Relaxed structures: MgGeO2I2

In MgGeO2I2, every Ge atom was replaced by Si, Sn or Pb. Each began in the structure of MgGeO2I2, and the atoms and the lattice relaxed within its symmetry.

MgSnO2I2 (Pmm2), held on the lattice of MgGeO2I2, relaxed in PBE+D3(BJ) (VASP):
{"group": "Pmm2", "cell": {"a": 3.512, "b": 3.839, "c": 9.231}, "sites": [["I", "1a", 0, 0, 0.344], ["I", "1d", 0.5, 0.5, 0.6526], ["Mg", "1c", 0.5, 0, 0.1042], ["O", "1a", 0, 0, 0.9706], ["O", "1d", 0.5, 0.5, 0.0308], ["Sn", "1b", 0, 0.5, 0.8978]]}
